Relaxed structures: ZrTiN2

Films of ZrTiN2 with (010) faces were cut to different thicknesses. Each has the bulk's composition, and bare surfaces. Indices refer to the conventional cell of the ordered crystal (C2/m). On the cubic axes of the simpler crystal in which Ti and Zr aren't told apart, (010) is of the type {110}. The in-plane lattice was held at the bulk's, and all atoms relaxed.

ZrTiN2 (C2/m), relaxed in PBEsol (VASP):
{"group": "C2/m", "cell": {"a": 10.304, "b": 3.11, "c": 5.398, "beta": 99.97}, "sites": [["N", "2a", 0, 0, 0], ["N", "2d", 0, 0.5, 0.5], ["N", "4i", 0.2456, 0, 0.7645], ["Ti", "4i", 0.1291, 0.5, 0.8812], ["Zr", "4i", 0.1244, 0, 0.3689]]}

The (010) surface of ZrTiN2 (C2/m), 4.7 Å film, relaxed in r2SCAN (VASP):
24
Lattice="5.4444 0.0005 0 -1.8005 10.2274 0 0 0 16.1098" pbc="T T F"
N 2.722 0 6.531
Zr 2.781 3.91 6.547
Zr 0.863 6.318 6.547
N 0.721 2.535 6.561
N -0.9 5.114 6.581
N 2.922 7.693 6.561
Ti 4.552 1.328 6.742
Ti -0.909 8.9 6.742
N 0 0 8.055
Zr 1.816 1.272 8.055
N 3.636 2.618 8.055
Ti -0.001 3.782 8.055
N 1.822 5.114 8.055
Ti 3.645 6.446 8.055
N 0.008 7.61 8.055
Zr 1.828 8.956 8.055
Ti 4.552 1.328 9.368
Ti -0.909 8.9 9.368
N 0.721 2.535 9.549
N -0.9 5.114 9.529
N 2.922 7.693 9.549
N 2.722 0 9.579
Zr 2.781 3.91 9.562
Zr 0.863 6.318 9.562

The (010) surface of ZrTiN2 (C2/m), 4.7 Å film, relaxed in PBEsol (VASP):
24
Lattice="5.3983 0.0007 0 -1.7849 10.1484 0 0 0 16.1098" pbc="T T F"
N 2.699 0 6.525
N 0.738 2.53 6.554
Zr 2.74 3.842 6.571
N -0.892 5.074 6.587
Zr 0.874 6.307 6.571
N 2.876 7.619 6.554
Ti 4.521 1.308 6.736
Ti -0.907 8.841 6.736
N 0 0 8.055
Zr 1.799 1.262 8.055
N 3.634 2.571 8.055
Ti -0.004 3.772 8.055
N 1.807 5.075 8.055
Ti 3.617 6.377 8.055
N -0.021 7.578 8.055
Zr 1.814 8.887 8.055
Ti 4.521 1.308 9.374
Ti -0.907 8.841 9.374
Zr 2.74 3.842 9.539
N -0.892 5.074 9.522
Zr 0.874 6.307 9.539
N 2.699 0 9.585
N 0.738 2.53 9.556
N 2.876 7.619 9.556

The (010) surface of ZrTiN2 (C2/m), 6.2 Å film, relaxed in r2SCAN (VASP):
32
Lattice="5.4444 0.0005 0 -1.8005 10.2274 0 0 0 17.6647" pbc="T T F"
Zr 2.708 3.867 6.487
Zr 0.936 6.361 6.487
N 2.722 0 6.559
N 0.758 2.541 6.571
N -0.9 5.114 6.596
N 2.886 7.687 6.571
Ti 4.543 1.316 6.769
Ti -0.899 8.912 6.769
Ti -0.037 3.823 7.917
Ti 3.681 6.405 7.917
N 0 0 8.016
Zr 1.806 1.279 8.009
N 3.686 2.556 7.998
N 1.822 5.114 7.975
N -0.042 7.672 7.998
Zr 1.838 8.949 8.009
N -0.9 5.114 9.649
N 2.722 0 9.69
Ti 4.582 1.291 9.748
N 0.858 2.559 9.667
Zr 2.738 3.835 9.656
Zr 0.905 6.393 9.656
N 2.786 7.669 9.667
Ti -0.938 8.937 9.748
Ti 0.002 3.799 10.895
Ti 3.642 6.429 10.895
N 0 0 11.069
N 3.787 2.573 11.094
N 1.822 5.114 11.106
N -0.143 7.655 11.094
Zr 1.837 1.248 11.178
Zr 1.807 8.98 11.178

The (010) surface of ZrTiN2 (C2/m), 6.2 Å film, relaxed in PBEsol (VASP):
32
Lattice="5.3983 0.0007 0 -1.7849 10.1484 0 0 0 17.6647" pbc="T T F"
N 2.699 0 6.548
Zr 2.711 3.819 6.541
Zr 0.903 6.331 6.541
N 0.755 2.53 6.571
N -0.892 5.074 6.602
N 2.858 7.619 6.571
Ti 4.513 1.293 6.776
Ti -0.899 8.856 6.776
N 0 0 8.026
Zr 1.791 1.269 8.014
N 3.663 2.533 8.007
Ti -0.023 3.794 7.963
N 1.807 5.075 7.977
Ti 3.637 6.355 7.963
N -0.05 7.616 8.007
Zr 1.822 8.88 8.014
N -0.892 5.074 9.639
N 2.699 0 9.688
Ti 4.529 1.281 9.702
N 0.842 2.542 9.658
Zr 2.714 3.806 9.651
Zr 0.899 6.343 9.651
N 2.771 7.607 9.658
Ti -0.916 8.868 9.702
Ti -0.007 3.782 10.889
Ti 3.62 6.368 10.889
N 0 0 11.063
Zr 1.795 1.256 11.124
N 3.75 2.545 11.094
N 1.807 5.075 11.117
N -0.137 7.604 11.094
Zr 1.818 8.893 11.124

The (010) surface of ZrTiN2 (C2/m), 7.8 Å film, relaxed in r2SCAN (VASP):
40
Lattice="5.4444 0.0005 0 -1.8005 10.2274 0 0 0 19.2196" pbc="T T F"
Zr 2.654 3.869 6.438
Zr 0.99 6.359 6.438
N 2.722 0 6.533
N 0.775 2.588 6.58
N 2.869 7.64 6.58
N -0.9 5.114 6.659
Ti 4.507 1.331 6.761
Ti -0.863 8.897 6.761
Ti -0.056 3.826 7.925
Ti 3.7 6.402 7.925
N 0 0 7.999
Zr 1.789 1.275 7.951
N 3.672 2.565 8.031
N 1.822 5.114 8
N -0.028 7.663 8.031
Zr 1.855 8.953 7.951
N 2.722 0 9.61
Ti 4.56 1.305 9.61
N 0.81 2.596 9.61
Zr 2.749 3.848 9.61
N -0.9 5.114 9.61
Zr 0.895 6.38 9.61
N 2.833 7.632 9.61
Ti -0.917 8.923 9.61
N 0 0 11.22
N 3.672 2.565 11.189
N 1.822 5.114 11.22
N -0.028 7.663 11.189
Zr 1.789 1.275 11.269
Ti -0.056 3.826 11.294
Ti 3.7 6.402 11.294
Zr 1.855 8.953 11.269
Ti 4.507 1.331 12.459
Ti -0.863 8.897 12.459
N 0.775 2.588 12.64
N -0.9 5.114 12.561
N 2.869 7.64 12.64
N 2.722 0 12.687
Zr 2.654 3.869 12.781
Zr 0.99 6.359 12.781

The (010) surface of ZrTiN2 (C2/m), 7.8 Å film, relaxed in PBEsol (VASP):
40
Lattice="5.3983 0.0007 0 -1.7849 10.1484 0 0 0 19.2196" pbc="T T F"
N 2.699 0 6.542
Zr 2.689 3.825 6.533
Zr 0.924 6.325 6.533
N 0.75 2.543 6.567
N -0.892 5.074 6.615
N 2.863 7.606 6.567
Ti 4.494 1.301 6.779
Ti -0.881 8.848 6.779
Ti -0.032 3.791 7.937
Ti 3.645 6.358 7.937
N 0 0 8.034
Zr 1.784 1.272 7.97
N 3.657 2.541 8.036
N 1.807 5.075 8.013
N -0.043 7.608 8.036
Zr 1.829 8.877 7.97
N 2.699 0 9.61
Ti 4.508 1.305 9.61
N 0.804 2.572 9.61
Zr 2.721 3.826 9.61
N -0.892 5.074 9.61
Zr 0.893 6.323 9.61
N 2.809 7.578 9.61
Ti -0.895 8.844 9.61
N 0 0 11.186
Zr 1.784 1.272 11.249
N 3.657 2.541 11.184
N 1.807 5.075 11.206
N -0.043 7.608 11.184
Zr 1.829 8.877 11.249
Ti -0.032 3.791 11.282
Ti 3.645 6.358 11.282
Ti 4.494 1.301 12.441
Ti -0.881 8.848 12.441
N -0.892 5.074 12.605
N 2.699 0 12.678
N 0.75 2.543 12.653
Zr 2.689 3.825 12.687
Zr 0.924 6.325 12.687
N 2.863 7.606 12.653
